Relaxed structures: In5Al2Sb7

One point defect at a time was put into In5Al2Sb7: In vacancy (site 3 of 5); Sb vacancy (site 5 of 7). The perfect cell has 42 atoms. Its lattice was held, and the atoms relaxed.

In5Al2Sb7 (P1), relaxed in r2SCAN:
42
Lattice="-0.0005 7.8936 0.0002 6.8363 3.9464 -0.0002 0.001 2.6305 -26.0558" pbc="T T T"
In 0.001 2.63 -25.967
In 2.279 6.577 -25.967
In 4.558 10.524 -25.967
Sb 2.28 3.946 -24.973
Sb 0.001 7.893 -24.973
Sb 4.558 7.893 -24.973
Al 2.28 3.946 -22.304
Al 0 7.893 -22.304
Al 4.558 7.893 -22.304
Sb 0.001 5.262 -21.508
Sb 4.558 5.262 -21.508
Sb 2.279 9.208 -21.508
In 0 5.262 -18.665
In 4.558 5.261 -18.666
In 2.279 9.208 -18.665
Sb 0.001 2.631 -17.673
Sb 2.279 6.577 -17.673
Sb 4.558 10.524 -17.673
In 0 2.631 -14.848
In 2.279 6.578 -14.848
In 4.558 10.524 -14.848
Sb 2.279 3.947 -13.855
Sb 0 7.894 -13.854
Sb 4.558 7.893 -13.855
Al 2.279 3.946 -11.186
Al 0 7.893 -11.186
Al 4.558 7.893 -11.186
Sb 0 5.262 -10.39
Sb 4.558 5.262 -10.39
Sb 2.279 9.208 -10.39
In 0 5.262 -7.547
In 4.558 5.262 -7.547
In 2.279 9.209 -7.547
Sb 0 2.631 -6.554
Sb 2.279 6.578 -6.554
Sb 4.557 10.524 -6.554
In 0 2.631 -3.726
In 2.279 6.578 -3.726
In 4.557 10.525 -3.726
Sb 2.279 3.947 -2.737
Sb 0 7.894 -2.736
Sb 4.557 7.894 -2.737

In5Al2Sb7 (P1), relaxed in PBEsol:
42
Lattice="-0.0002 7.859 0.0005 6.8062 3.9293 -0.0005 0.0026 2.6181 -25.8816" pbc="T T T"
In 0.002 2.618 -25.793
In 2.271 6.547 -25.793
In 4.54 10.477 -25.793
Sb 2.271 3.928 -24.808
Sb 0.002 7.857 -24.808
Sb 4.54 7.857 -24.808
Al 2.271 3.928 -22.149
Al 0.002 7.858 -22.148
Al 4.54 7.857 -22.149
Sb 0.002 5.238 -21.366
Sb 4.54 5.238 -21.366
Sb 2.271 9.168 -21.366
In 0.002 5.238 -18.54
In 4.539 5.238 -18.541
In 2.27 9.167 -18.54
Sb 0.002 2.618 -17.557
Sb 2.271 6.548 -17.557
Sb 4.539 10.477 -17.557
In 0.001 2.619 -14.748
In 2.27 6.549 -14.748
In 4.539 10.478 -14.748
Sb 2.27 3.929 -13.765
Sb 0.001 7.859 -13.764
Sb 4.539 7.859 -13.765
Al 2.27 3.928 -11.105
Al 0.001 7.858 -11.105
Al 4.538 7.858 -11.105
Sb 0.001 5.238 -10.322
Sb 4.539 5.238 -10.323
Sb 2.27 9.168 -10.322
In 0.001 5.239 -7.497
In 4.538 5.239 -7.497
In 2.269 9.168 -7.497
Sb 0.001 2.62 -6.511
Sb 2.27 6.549 -6.511
Sb 4.538 10.478 -6.511
In 0 2.62 -3.7
In 2.269 6.549 -3.7
In 4.538 10.479 -3.7
Sb 2.269 3.93 -2.72
Sb 0 7.859 -2.72
Sb 4.538 7.859 -2.72

In5Al2Sb7 (started in P1), relaxed in r2SCAN+D3(BJ):
{"group": "Cm", "cell": {"a": 7.857, "b": 4.536, "c": 26.029, "beta": 95.77}, "sites": [["Al", "2a", 0.1431, 0, 0.4292], ["Al", "2a", 0.2853, 0, 0.8559], ["In", "2a", 0.0722, 0.5, 0.7164], ["In", "2a", 0.2143, 0.5, 0.143], ["In", "2a", 0.3566, 0.5, 0.5698], ["In", "2a", 0.4299, 0, 0.2897], ["In", "2a", 0.4989, 0.5, 0.9965], ["Sb", "2a", 0.035, 0, 0.105], ["Sb", "2a", 0.1085, 0.5, 0.8256], ["Sb", "2a", 0.1772, 0, 0.5317], ["Sb", "2a", 0.2505, 0.5, 0.2516], ["Sb", "2a", 0.3195, 0, 0.9584], ["Sb", "2a", 0.3928, 0.5, 0.6783], ["Sb", "2a", 0.4663, 0, 0.3989]]}

A neutral In vacancy (site 3 of 5) in In5Al2Sb7 (P1), 42-atom cell, spin-polarized, relaxed in r2SCAN:
41
Lattice="-0.0005 7.8936 0.0002 6.8363 3.9464 -0.0002 0.001 2.6305 -26.0558" pbc="T T T"
In 2.28 6.587 -26.043
In 6.826 6.569 -26.044
In 4.57 10.517 -26.043
Sb 2.28 3.943 -25.035
Sb 0.002 7.892 -25.004
Sb 4.558 7.892 -25.004
Al 2.279 3.945 -22.344
Al 0.001 7.893 -22.324
Al 4.558 7.893 -22.324
Sb 0.003 5.261 -21.511
Sb 4.556 5.26 -21.512
Sb 2.28 9.211 -21.507
In 0.003 5.262 -18.651
In 4.556 5.261 -18.651
In 2.279 9.212 -18.644
Sb 2.28 6.578 -17.634
Sb 6.833 6.579 -17.634
Sb 4.562 10.526 -17.634
In 2.279 6.576 -14.784
In 6.831 6.582 -14.784
In 4.562 10.529 -14.784
Sb 2.279 3.939 -13.777
Sb 0.009 7.902 -13.774
Sb 4.548 7.901 -13.774
Al 2.279 3.969 -11.073
Al 4.574 7.887 -11.07
Al 6.819 11.833 -11.07
Sb 0 5.265 -10.273
Sb 4.557 5.265 -10.273
Sb 2.278 9.212 -10.342
In 0.001 5.26 -7.368
In 4.556 5.26 -7.368
Sb 0.336 2.435 -6.698
Sb 2.278 6.962 -6.694
Sb 4.222 10.328 -6.699
In 0.018 2.617 -3.882
In 2.278 6.594 -3.879
In 4.539 10.511 -3.882
Sb 2.279 3.957 -2.819
Sb 4.571 7.882 -2.819
Sb 6.823 11.829 -2.819

A neutral In vacancy (site 3 of 5) in In5Al2Sb7 (P1), 42-atom cell, spin-polarized, relaxed in PBEsol:
41
Lattice="-0.0002 7.859 0.0005 6.8062 3.9293 -0.0005 0.0026 2.6181 -25.8816" pbc="T T T"
Sb 2.272 3.929 -24.904
Sb 0.003 7.86 -24.869
Sb 4.54 7.859 -24.869
Al 2.271 3.927 -22.211
Al 0.003 7.859 -22.187
Al 4.539 7.859 -22.187
Sb 0.005 5.238 -21.371
Sb 4.537 5.237 -21.371
Sb 2.271 9.171 -21.364
In 0.004 5.235 -18.517
In 4.537 5.234 -18.518
In 2.27 9.166 -18.506
Sb 2.27 6.542 -17.487
Sb 6.803 6.547 -17.489
Sb 4.544 10.477 -17.488
In 2.269 6.535 -14.64
In 6.799 6.548 -14.642
In 4.545 10.477 -14.642
Sb 2.269 3.906 -13.625
Sb 0.014 7.863 -13.626
Sb 4.523 7.863 -13.627
Al 2.268 3.88 -10.914
Al 0.037 7.876 -10.918
Al 4.499 7.876 -10.918
Sb 4.537 5.235 -10.206
Sb 6.805 9.164 -10.206
Sb 2.268 9.161 -9.969
In 0.004 5.242 -7.309
In 4.54 5.244 -7.309
Sb 0.418 2.384 -6.741
Sb 2.271 7.036 -6.748
Sb 4.128 10.246 -6.739
In 0.022 2.612 -3.93
In 2.269 6.578 -3.933
In 4.516 10.471 -3.927
Sb 2.269 3.953 -2.861
Sb 4.553 7.854 -2.862
Sb 6.792 11.784 -2.863
In 2.269 3.945 -0.037
In 4.55 7.853 -0.037
In 6.795 11.783 -0.038

A neutral In vacancy (site 3 of 5) in In5Al2Sb7 (P1), 42-atom cell, spin-polarized, relaxed in r2SCAN+D3(BJ):
41
Lattice="-0.0001 7.8571 0.0002 6.8044 3.9285 -0.0002 0.0009 2.6185 -25.8967" pbc="T T T"
In 2.269 6.556 -25.894
Sb 2.269 3.923 -24.891
Sb 0.001 7.853 -24.858
Sb 4.536 7.853 -24.858
Al 2.269 3.928 -22.209
Al 0.001 7.857 -22.187
Al 4.537 7.857 -22.187
Sb 0.004 5.237 -21.383
Sb 4.534 5.237 -21.383
Sb 2.269 9.169 -21.376
In 0.003 5.238 -18.535
In 4.534 5.238 -18.534
In 2.268 9.17 -18.524
Sb 2.268 6.547 -17.52
Sb 6.8 6.55 -17.519
Sb 4.542 10.478 -17.52
In 2.269 6.547 -14.683
In 6.798 6.557 -14.681
In 4.544 10.485 -14.682
Sb 2.269 3.921 -13.679
Sb 0.013 7.87 -13.674
Sb 4.524 7.87 -13.675
Al 2.269 3.947 -10.986
Al 4.548 7.856 -10.981
Al 6.794 11.785 -10.981
Sb 0.001 5.243 -10.206
Sb 4.536 5.243 -10.206
Sb 2.269 9.174 -10.218
In 0.002 5.233 -7.317
In 4.535 5.233 -7.316
Sb 0.362 2.405 -6.687
Sb 2.269 6.958 -6.68
Sb 4.175 10.263 -6.687
In 0.023 2.601 -3.879
In 2.268 6.565 -3.875
In 4.514 10.458 -3.879
Sb 2.268 3.938 -2.817
Sb 4.553 7.841 -2.82
Sb 6.788 11.77 -2.82
In 4.548 7.847 0.001
In 6.792 11.776 0.001

A neutral Sb vacancy (site 5 of 7) in In5Al2Sb7 (P1), 42-atom cell, relaxed in r2SCAN:
41
Lattice="-0.0005 7.8936 0.0002 6.8363 3.9464 -0.0002 0.001 2.6305 -26.0558" pbc="T T T"
In 0.002 2.627 -25.912
In 2.277 6.574 -25.912
In 4.558 10.521 -25.862
Sb 2.266 3.953 -24.865
Sb 0.014 7.9 -24.864
Sb 4.558 7.866 -24.874
Al 2.287 3.936 -22.157
Al 4.558 7.854 -22.172
Al 6.831 11.831 -22.156
Sb 2.321 9.209 -21.35
Sb 6.797 9.208 -21.354
Sb 4.559 5.198 -21.28
In 2.637 9.301 -18.441
In 6.491 9.292 -18.447
In 4.556 4.826 -18.328
Sb 0.044 2.568 -17.714
Sb 2.238 6.52 -17.714
In 4.555 10.608 -15.423
In 0.004 2.672 -14.908
In 2.273 6.618 -14.908
Sb 4.557 8.036 -14.055
Sb 2.35 3.946 -14.015
Sb 6.763 11.839 -14.016
Al 2.322 3.942 -11.321
Al 4.557 7.965 -11.348
Al 6.792 11.835 -11.322
Sb 0.022 5.266 -10.494
Sb 4.558 5.313 -10.495
Sb 2.256 9.213 -10.494
In 0.007 5.267 -7.62
In 4.558 5.287 -7.622
In 2.27 9.213 -7.62
Sb -0.001 2.642 -6.58
Sb 2.28 6.588 -6.58
Sb 4.557 10.537 -6.608
In 2.285 6.585 -3.722
In 6.829 6.585 -3.722
In 4.556 10.523 -3.742
Sb 2.279 3.949 -2.712
Sb 4.557 7.901 -2.68
Sb 6.834 11.842 -2.712

A neutral Sb vacancy (site 5 of 7) in In5Al2Sb7 (P1), 42-atom cell, relaxed in PBEsol:
41
Lattice="-0.0002 7.859 0.0005 6.8062 3.9293 -0.0005 0.0026 2.6181 -25.8816" pbc="T T T"
In 2.275 6.549 -25.716
In 6.807 6.549 -25.717
In 4.541 10.484 -25.66
Sb 2.252 3.94 -24.666
Sb 4.541 7.843 -24.669
Sb 0.024 7.87 -24.666
Al 2.264 3.937 -21.955
Al 0.011 7.866 -21.954
Al 4.541 7.854 -21.959
Sb 4.541 5.197 -21.124
Sb 2.314 9.195 -21.121
Sb 6.768 9.195 -21.123
In 4.539 4.833 -18.203
In 2.645 9.369 -18.201
In 6.434 9.368 -18.203
Sb 0.013 2.613 -17.601
Sb 2.259 6.542 -17.601
In 4.537 10.475 -15.558
In 0.001 2.616 -14.803
In 2.268 6.545 -14.804
Sb 2.394 3.854 -13.991
Sb 4.538 7.997 -13.991
Sb 6.681 11.713 -13.991
Al 2.324 3.894 -11.303
Al 4.538 7.919 -11.303
Al 6.751 11.753 -11.303
Sb 0.035 5.217 -10.459
Sb 4.538 5.275 -10.46
Sb 2.234 9.146 -10.459
In 0.016 5.23 -7.605
In 4.538 5.253 -7.607
In 2.253 9.16 -7.605
Sb 4.538 10.477 -6.587
Sb 2.272 6.549 -6.542
Sb 6.804 6.549 -6.542
In 2.277 6.555 -3.698
In 6.799 6.555 -3.699
In 4.538 10.47 -3.735
Sb 2.276 3.928 -2.683
Sb 6.801 11.787 -2.683
Sb 4.538 7.867 -2.644

A neutral Sb vacancy (site 5 of 7) in In5Al2Sb7 (P1), 42-atom cell, relaxed in r2SCAN+D3(BJ):
41
Lattice="-0.0001 7.8571 0.0002 6.8044 3.9285 -0.0002 0.0009 2.6185 -25.8967" pbc="T T T"
In 0.001 2.606 -25.739
In 2.27 6.534 -25.739
In 4.538 10.466 -25.684
Sb 2.253 3.928 -24.687
Sb 4.538 7.824 -24.696
Sb 0.019 7.856 -24.687
Al 2.269 3.916 -21.986
Al 0.004 7.845 -21.986
Al 4.538 7.819 -21.999
Sb 2.315 9.168 -21.175
Sb 6.762 9.168 -21.177
Sb 4.538 5.171 -21.131
In 2.641 9.297 -18.268
In 6.438 9.295 -18.271
In 4.537 4.834 -18.197
Sb 0.042 2.58 -17.602
Sb 2.23 6.511 -17.601
In 4.534 10.539 -15.503
In 0.003 2.651 -14.804
In 2.263 6.579 -14.804
Sb 2.376 3.898 -13.969
Sb 4.535 8.026 -13.997
Sb 6.694 11.755 -13.969
Al 2.32 3.918 -11.286
Al 4.536 7.937 -11.305
Al 6.751 11.775 -11.286
Sb 0.029 5.238 -10.455
Sb 4.535 5.295 -10.456
Sb 2.238 9.167 -10.455
In 0.012 5.24 -7.597
In 4.536 5.264 -7.599
In 2.256 9.169 -7.598
Sb 4.536 10.488 -6.583
Sb 2.269 6.559 -6.543
Sb 6.803 6.559 -6.544
In 2.276 6.549 -3.7
In 6.797 6.549 -3.7
In 4.536 10.466 -3.731
Sb 2.272 3.925 -2.687
Sb 6.801 11.782 -2.687
Sb 4.537 7.863 -2.65
